Relaxed structures: SrAg2GeS3Se

In SrAg2GeS3Se, every Sr atom was replaced by Ca, Ba or Pb. Each began in the structure of SrAg2GeS3Se, and the atoms and the lattice relaxed within its symmetry.

CaAg2GeS3Se (P21), relaxed in PBEsol (VASP):
{"group": "P2_1", "cell": {"a": 6.975, "b": 6.588, "c": 7.996, "beta": 92.28}, "sites": [["Ag", "2a", 0.0418, 0.5505, 0.1717], ["Ag", "2a", 0.4563, 0.4738, 0.2007], ["Ca", "2a", 0.2535, 0.5183, 0.6469], ["Ge", "2a", 0.2357, 0.0156, 0.2646], ["S", "2a", 0.005, 0.1847, 0.1227], ["S", "2a", 0.0755, 0.7835, 0.4084], ["S", "2a", 0.4122, 0.2325, 0.4226], ["Se", "2a", 0.4629, 0.8409, 0.1033]]}

CaAg2GeS3Se (P21), relaxed in r2SCAN (VASP):
{"group": "P2_1", "cell": {"a": 6.993, "b": 6.671, "c": 8.188, "beta": 91.79}, "sites": [["Ag", "2a", 0.0383, 0.546, 0.1714], ["Ag", "2a", 0.4591, 0.4783, 0.1992], ["Ca", "2a", 0.2511, 0.5182, 0.6406], ["Ge", "2a", 0.2391, 0.015, 0.262], ["S", "2a", 0.0078, 0.1777, 0.1242], ["S", "2a", 0.0807, 0.7842, 0.4027], ["S", "2a", 0.4088, 0.2327, 0.416], ["Se", "2a", 0.4716, 0.8474, 0.1083]]}

BaAg2GeS3Se (P21), relaxed in PBEsol (VASP):
{"group": "P2_1", "cell": {"a": 7.006, "b": 6.734, "c": 8.02, "beta": 90.61}, "sites": [["Ag", "2a", 0.2395, 0.496, 0.0536], ["Ag", "2a", 0.2607, 0.474, 0.4338], ["Ba", "2a", 0.2409, 0.9944, 0.7457], ["Ge", "2a", 0.2449, 0.9827, 0.257], ["S", "2a", 0.0561, 0.802, 0.0916], ["S", "2a", 0.0613, 0.1786, 0.4121], ["S", "2a", 0.4292, 0.7889, 0.4171], ["Se", "2a", 0.4448, 0.1838, 0.0915]]}

BaAg2GeS3Se (P21), relaxed in r2SCAN (VASP):
{"group": "P2_1", "cell": {"a": 7.15, "b": 6.803, "c": 8.135, "beta": 90.65}, "sites": [["Ag", "2a", 0.2405, 0.4954, 0.056], ["Ag", "2a", 0.258, 0.4767, 0.4347], ["Ba", "2a", 0.2417, 0.9932, 0.7457], ["Ge", "2a", 0.2452, 0.9827, 0.2564], ["S", "2a", 0.0604, 0.8027, 0.0945], ["S", "2a", 0.066, 0.1765, 0.4094], ["S", "2a", 0.426, 0.7915, 0.4137], ["Se", "2a", 0.4405, 0.1816, 0.0938]]}

PbAg2GeS3Se (P21), relaxed in PBEsol (VASP):
{"group": "P2_1", "cell": {"a": 6.885, "b": 6.809, "c": 7.722, "beta": 92.36}, "sites": [["Ag", "2a", 0.2367, 0.494, 0.0606], ["Ag", "2a", 0.2642, 0.4746, 0.4397], ["Ge", "2a", 0.2445, 0.9942, 0.2577], ["Pb", "2a", 0.2294, 0.9557, 0.7476], ["S", "2a", 0.051, 0.1853, 0.412], ["S", "2a", 0.0611, 0.8055, 0.0818], ["S", "2a", 0.4174, 0.802, 0.4389], ["Se", "2a", 0.4541, 0.189, 0.0913]]}

PbAg2GeS3Se (P21), relaxed in r2SCAN (VASP):
{"group": "P2_1", "cell": {"a": 6.995, "b": 6.89, "c": 7.904, "beta": 92.85}, "sites": [["Ag", "2a", 0.2374, 0.4931, 0.0617], ["Ag", "2a", 0.263, 0.4772, 0.44], ["Ge", "2a", 0.2441, 0.996, 0.2561], ["Pb", "2a", 0.2339, 0.9431, 0.7454], ["S", "2a", 0.0535, 0.1852, 0.4045], ["S", "2a", 0.0691, 0.8101, 0.0801], ["S", "2a", 0.4121, 0.8076, 0.4365], ["Se", "2a", 0.453, 0.1881, 0.0983]]}

CaAg2GeS3Se (P21), held on the lattice of SrAg2GeS3Se, relaxed in HSE06 (VASP):
{"group": "P2_1", "cell": {"a": 7.123, "b": 6.855, "c": 7.768, "beta": 90.8}, "sites": [["Ag", "2a", 0.255, 0.5038, 0.0413], ["Ag", "2a", 0.2882, 0.4685, 0.4467], ["Ca", "2a", 0.1817, 0.9802, 0.7488], ["Ge", "2a", 0.2342, 0.9854, 0.2621], ["S", "2a", 0.0519, 0.7915, 0.1011], ["S", "2a", 0.0641, 0.193, 0.414], ["S", "2a", 0.3932, 0.816, 0.457], ["Se", "2a", 0.4177, 0.1618, 0.067]]}

CaAg2GeS3Se (P21), held on the lattice of SrAg2GeS3Se, relaxed in PBEsol (VASP):
{"group": "P2_1", "cell": {"a": 6.893, "b": 6.786, "c": 7.708, "beta": 90.43}, "sites": [["Ag", "2a", 0.2434, 0.5025, 0.0548], ["Ag", "2a", 0.2751, 0.4712, 0.4368], ["Ca", "2a", 0.2036, 0.9749, 0.7474], ["Ge", "2a", 0.2382, 0.9859, 0.262], ["S", "2a", 0.0448, 0.7964, 0.0968], ["S", "2a", 0.0564, 0.188, 0.4212], ["S", "2a", 0.411, 0.8052, 0.4473], ["Se", "2a", 0.4342, 0.1763, 0.0739]]}

CaAg2GeS3Se (P21), held on the lattice of SrAg2GeS3Se, relaxed in r2SCAN (VASP):
{"group": "P2_1", "cell": {"a": 7.042, "b": 6.857, "c": 7.769, "beta": 90.61}, "sites": [["Ag", "2a", 0.2483, 0.5005, 0.0567], ["Ag", "2a", 0.2755, 0.4733, 0.4418], ["Ca", "2a", 0.1974, 0.9758, 0.7491], ["Ge", "2a", 0.2379, 0.986, 0.2616], ["S", "2a", 0.0517, 0.7953, 0.0978], ["S", "2a", 0.0603, 0.1878, 0.4167], ["S", "2a", 0.4054, 0.8116, 0.449], ["Se", "2a", 0.4283, 0.1701, 0.0733]]}
